Magnetic moments of GdPt3Si (P4/nmm)

The starting structure is that of LaPt2Si2 (P4/nmm), with La replaced by Gd, and the Si on one of its sites replaced by Pt.

Method
VASP relaxed the atoms and the lattice in PBE+U, with PBE PAW potentials (Si, Gd, Pt), a 520 eV cutoff, Gaussian smearing of 0.1 eV, U = 6 eV on Gd f and 5×5×2 k-points along the computed cell's own vectors. The spins are collinear and spin–orbit coupling is left out, so no moment has an orbital part. An atom's moment is the part within a sphere round it, so the atoms' moments needn't add up to the cell's. In a test, a search of spin orders like the one below ended with antiparallel spins for three in four known antiferromagnets, and with parallel ones for seven in eight ferromagnets.

Computing times, on virtual CPUs of a shared server
Method | k-points | Work | Runs | Total CPU time
PBE+U (VASP) | 5×5×2 | 1 cell of 20 atoms, relaxed | 9 | 33 h
A total includes any relaxation, mostly from another method's geometry, and further runs for band edges, spin states, other properties or references, whose cells and meshes can differ.

The atoms moved far, or the cell changed much in shape, as it relaxed. So its bonds may not be those of the starting structure. The PBE+U formation energy is against the pure elements, each relaxed by the same method, and has no fitted corrections. In a test on known compounds, such values lay typically 0.05 eV per atom from measured enthalpies, and over 0.18 in one case of ten. It doesn't show whether the crystal is stable against other compounds.

Structure
The crystal is tetragonal (P4/nmm). Its 20-atom cell in extended XYZ format, in Å:
20
Lattice="-4.0101 -4.0101 0 -4.0101 4.0101 0 0 0 -11.7388" pbc="T T T"
Si 0 0 -5.869
Si -2.005 -2.005 -5.869
Si -4.01 0 -5.869
Si -2.005 2.005 -5.869
Gd -4.01 -2.005 -9.084
Gd -6.015 0 -2.655
Gd -4.01 2.005 -9.084
Gd -2.005 0 -2.655
Pt -4.01 -2.005 -1.883
Pt -6.015 0 -9.855
Pt 0 0 0
Pt -2.005 -2.005 0
Pt -4.01 -2.005 -4.525
Pt -6.015 0 -7.214
Pt -4.01 2.005 -1.883
Pt -2.005 0 -9.855
Pt -4.01 0 0
Pt -2.005 2.005 0
Pt -4.01 2.005 -4.525
Pt -2.005 0 -7.214

Spin moments in μB, in the same order of atoms:
PBE+U: 0.00 0.00 0.00 0.00 6.89 6.89 −6.89 −6.89 0.01 0.01 0.00 0.00 0.00 0.00 −0.01 −0.01 0.00 0.00 0.00 0.00

Results
Net spin moment of the 20-atom cell: PBE+U gives 0.00 μB
Formation energy: PBE+U gives −0.807 eV/atom
Volume: PBE+U gives 18.88 Å³ per atom

In PBE+U the state given has antiparallel spins that cancel, and no gap or one of under 0.1 eV. Its spins started with sizes of 7 μB on Gd. The cell was doubled to hold this order. The crystal was first relaxed from a start with parallel spins, and one other pattern of signs was then tried at that geometry. That lay 1 meV per atom of Gd below the first state, so it was relaxed in its turn and is the one given. The first had parallel spins, with a net moment of 28.34 μB for this cell. So small a difference leaves the true order open. The relaxation kept the symmetry of the atoms and their starting spins. Any distortions of under 0.02 Å were then averaged out.